Tetragonal BaGa3Si from first principles

The starting structure is a calculated one from the Alexandria database (agm005905700).

r2SCAN: meta-GGA DFT (VASP), gave the structure
PBEsol: plane-wave DFT (GPAW), relaxed for itself
PET-MAD-S 1.6: machine-learned potential, relaxed for itself
BEEF-vdW: plane-wave DFT (VASP), at the r2SCAN geometry

Computing times, on virtual CPUs of a shared AMD EPYC server
Method | k-points | One run
r2SCAN (VASP) | 8×8×8 | not given
r2SCAN (GPAW) | 8×8×8 | 2.5 min on 2 CPUs
PBEsol (GPAW) | 8×8×8 | 60 s on 2 CPUs
BEEF-vdW (VASP) | 8×8×8 | not given
r2SCAN+D3(BJ) (GPAW) | 8×8×8 | 2.7 min on 2 CPUs
PET-MAD-S 1.6 | n/a | under 1 s on 1 CPU
One run is the wall time to compute the 5-atom cell from scratch, at fixed geometry with those k-points, plus any analysis of its bands, orbitals and charges, which differs between methods.

BEEF-vdW is a GGA with nonlocal correlation for dispersion forces, fitted with surface chemistry in mind. The density of states is a broadened average over interpolated bands, and can be 20% or more from the value at the Fermi level itself.

The crystal is tetragonal, I4mm (No. 107), with a = 4.647 Å, c = 10.139 Å. Its sites are Si 2a (0, 0, 0.3753); Ga 2a (0, 0, 0.6253), 4b (0, 1/2, 0.2529); Ba 2a (0, 0, 0.9997).

Formation energy (eV/atom): r2SCAN gives −0.415, PBEsol gives −0.403, PET-MAD-S 1.6 gives −0.429
Volume per atom (Å³): r2SCAN gives 21.90, PBEsol gives 21.64, PET-MAD-S 1.6 gives 21.80
Bulk modulus (GPa): PET-MAD-S 1.6 gives 53
Density of states within 0.4 eV of E_F (states/eV per atom): r2SCAN gives 0.23, PBEsol gives 0.28, BEEF-vdW gives 0.27

It has no band gap in r2SCAN, and the states at the Fermi level are mainly Ga p and Ga s.

At 0 K, PET-MAD-S 1.6 finds no imaginary vibration in a supercell of 40 atoms.